Relaxed structures: SnGeO4

Biaxial strain was applied to SnGeO4 in the (001) plane. Positive strain is tensile. Indices refer to the conventional cell of the ordered crystal (Cmmm). On the tetragonal axes of the simpler crystal in which Ge and Sn aren't told apart, (001) is of the type {001}. The atoms and the rest of the lattice relaxed, so that the only stress is the imposed one.

SnGeO4 (Cmmm), -0.75% biaxial strain in the (001) plane, relaxed in PBEsol (VASP):
{"group": "Cmmm", "cell": {"a": 6.402, "b": 6.513, "c": 3.077}, "sites": [["Ge", "2c", 0, 0.5, 0.5], ["O", "4h", 0.2082, 0, 0.5], ["O", "4i", 0, 0.3167, 0], ["Sn", "2a", 0, 0, 0]]}

SnGeO4 (Cmmm), +0.75% biaxial strain in the (001) plane, relaxed in PBEsol (VASP):
{"group": "Cmmm", "cell": {"a": 6.499, "b": 6.611, "c": 3.045}, "sites": [["Ge", "2c", 0, 0.5, 0.5], ["O", "4h", 0.208, 0, 0.5], ["O", "4i", 0, 0.3173, 0], ["Sn", "2a", 0, 0, 0]]}

SnGeO4 (Cmmm), +1.5% biaxial strain in the (001) plane, relaxed in PBEsol (VASP):
{"group": "Cmmm", "cell": {"a": 6.547, "b": 6.661, "c": 3.03}, "sites": [["Ge", "2c", 0, 0.5, 0.5], ["O", "4h", 0.2077, 0, 0.5], ["O", "4i", 0, 0.3177, 0], ["Sn", "2a", 0, 0, 0]]}

SnGeO4 (Cmmm), +1.5% biaxial strain in the (001) plane, other dimensions held, relaxed in PBEsol (VASP):
{"group": "Cmmm", "cell": {"a": 6.547, "b": 6.661, "c": 3.06}, "sites": [["Ge", "2c", 0, 0.5, 0.5], ["O", "4h", 0.2073, 0, 0.5], ["O", "4i", 0, 0.3179, 0], ["Sn", "2a", 0, 0, 0]]}
